Zr8Zn4InGa3 (Immm)

This crystal was modelled from Zr2ZnIn (I4/mmm) by replacing 75% of the In by Ga in an ordered pattern.

VASP relaxed the cell in PBEsol, with PBE PAW potentials (Zn, Ga_d, Zr_sv, In_d), a 450 eV cutoff, Gaussian smearing of 0.1 eV. A copy was also relaxed with the machine-learned potential MACE-MPA-0.

Computing times, on virtual CPUs of a shared Intel Xeon server
Method | k-points | One run
PBEsol (VASP) | 6×6×6 | 3.7 min on 8 CPUs
r2SCAN (VASP) | 6×6×6 | 7.2 min on 16 CPUs
MACE-MPA-0 | n/a | under 1 s on 1 CPU
One run is the wall time to compute the 16-atom cell from scratch, at fixed geometry with those k-points, plus any analysis of its bands, orbitals and charges, which differs between methods.

The density of states is a broadened average over interpolated bands, and can be 20% or more from the value at the Fermi level itself. The k-mesh alone changes the proportions of a cell here by 2.0%, so axial ratios and single lattice constants are uncertain by about that much.

data_Zr8Zn4InGa3
_symmetry_space_group_name_H-M 'Immm'
_symmetry_Int_Tables_number 71
_cell_length_a 6.059
_cell_length_b 7.92
_cell_length_c 12.234
_cell_angle_alpha 90
_cell_angle_beta 90
_cell_angle_gamma 90
loop_
_atom_site_label
_atom_site_fract_x
_atom_site_fract_y
_atom_site_fract_z
Zn1 0 0 0.2576
Zn2 0 0.5 0
Zn3 0.5 0 0
Zr1 0.2474 0.2405 0.1267
Ga1 0 0.5 0.2431
Ga2 0 0 0
In1 0 0 0.5

At 0 K, MACE-MPA-0 finds it unstable, with imaginary vibration at the zone centre (down to 27i cm⁻¹).

Property | Method and value
Formation energy (eV/atom) | PBEsol gives −0.412, MACE-MPA-0 gives −0.386
Volume per atom (Å³) | PBEsol gives 18.34, MACE-MPA-0 gives 19.08
Bulk modulus (GPa) | MACE-MPA-0 gives 97
Density of states within 0.4 eV of E_F (states/eV per atom) | PBEsol gives 0.70

It has no band gap in PBEsol, and the states at the Fermi level are mainly Zr d.